Relaxed structures: CF4

Hydrostatic pressure was applied to CF4. The atoms and the lattice relaxed at each pressure.

CF4 (C2/c), relaxed in rVV10 (VASP) (doubtful: two programs disagree under rVV10):
{"group": "C2/c", "cell": {"a": 8.266, "b": 4.139, "c": 8.066, "beta": 119.32}, "sites": [["C", "4e", 0, 0.3087, 0.25], ["F", "8f", 0.1044, 0.1204, 0.2023], ["F", "8f", 0.1118, 0.4976, 0.3996]]}

CF4 (C2/c), relaxed in LDA (our DFT code):
{"group": "C2/c", "cell": {"a": 8.079, "b": 4.054, "c": 7.946, "beta": 119.57}, "sites": [["C", "4e", 0, 0.3121, 0.25], ["F", "8f", 0.1048, 0.1245, 0.2038], ["F", "8f", 0.1116, 0.4998, 0.8988]]}

CF4 (C2/c), relaxed in r2SCAN+D3(BJ)-ATM (our DFT code):
{"group": "C2/c", "cell": {"a": 8.359, "b": 4.223, "c": 8.291, "beta": 119.76}, "sites": [["C", "4e", 0, 0.1854, 0.25], ["F", "8f", 0.1023, 0.3663, 0.2064], ["F", "8f", 0.1081, 0.0042, 0.3937]]}

CF4 (C2/c), at 2 GPa, relaxed in rVV10 (VASP) (doubtful: two programs disagree under rVV10):
{"group": "C2/c", "cell": {"a": 8.031, "b": 3.963, "c": 7.718, "beta": 118.64}, "sites": [["C", "4e", 0, 0.2025, 0.25], ["F", "8f", 0.1081, 0.3989, 0.2007], ["F", "8f", 0.1127, 0.0055, 0.4051]]}

CF4 (C2/c), at 2 GPa, relaxed in LDA (our DFT code):
{"group": "C2/c", "cell": {"a": 7.847, "b": 3.876, "c": 7.579, "beta": 118.87}, "sites": [["C", "4e", 0, 0.1994, 0.25], ["F", "8f", 0.1083, 0.3954, 0.2017], ["F", "8f", 0.1128, 0.0029, 0.4047]]}

CF4 (C2/c), at 2 GPa, relaxed in r2SCAN+D3(BJ)-ATM (our DFT code):
{"group": "C2/c", "cell": {"a": 8.025, "b": 3.982, "c": 7.788, "beta": 118.98}, "sites": [["C", "4e", 0, 0.1978, 0.25], ["F", "8f", 0.1065, 0.3893, 0.2031], ["F", "8f", 0.1107, 0.0059, 0.4014]]}

CF4 (C2/c), at 4 GPa, relaxed in rVV10 (VASP) (doubtful: two programs disagree under rVV10):
{"group": "C2/c", "cell": {"a": 7.9, "b": 3.866, "c": 7.533, "beta": 118.37}, "sites": [["C", "4e", 0, 0.2921, 0.25], ["F", "8f", 0.1102, 0.0912, 0.1999], ["F", "8f", 0.1136, 0.4938, 0.4083]]}

CF4 (C2/c), at 4 GPa, relaxed in LDA (our DFT code):
{"group": "C2/c", "cell": {"a": 7.724, "b": 3.78, "c": 7.388, "beta": 118.49}, "sites": [["C", "4e", 0, 0.2937, 0.25], ["F", "8f", 0.1102, 0.0931, 0.2006], ["F", "8f", 0.1134, 0.495, 0.408]]}

CF4 (C2/c), at 4 GPa, relaxed in r2SCAN+D3(BJ)-ATM (our DFT code):
{"group": "C2/c", "cell": {"a": 7.875, "b": 3.868, "c": 7.558, "beta": 118.56}, "sites": [["C", "4e", 0, 0.295, 0.25], ["F", "8f", 0.1086, 0.0981, 0.2017], ["F", "8f", 0.1117, 0.4924, 0.4051]]}

CF4 (C2/c), at 8 GPa, relaxed in rVV10 (VASP) (doubtful: two programs disagree under rVV10):
{"group": "C2/c", "cell": {"a": 7.734, "b": 3.742, "c": 7.301, "beta": 118.01}, "sites": [["C", "4e", 0, 0.215, 0.25], ["F", "8f", 0.1127, 0.422, 0.1986], ["F", "8f", 0.1148, 0.0073, 0.4125]]}

CF4 (C2/c), at 8 GPa, relaxed in LDA (our DFT code):
{"group": "C2/c", "cell": {"a": 7.57, "b": 3.66, "c": 7.155, "beta": 118.06}, "sites": [["C", "4e", 0, 0.2143, 0.25], ["F", "8f", 0.1127, 0.421, 0.1991], ["F", "8f", 0.1144, 0.0069, 0.4121]]}
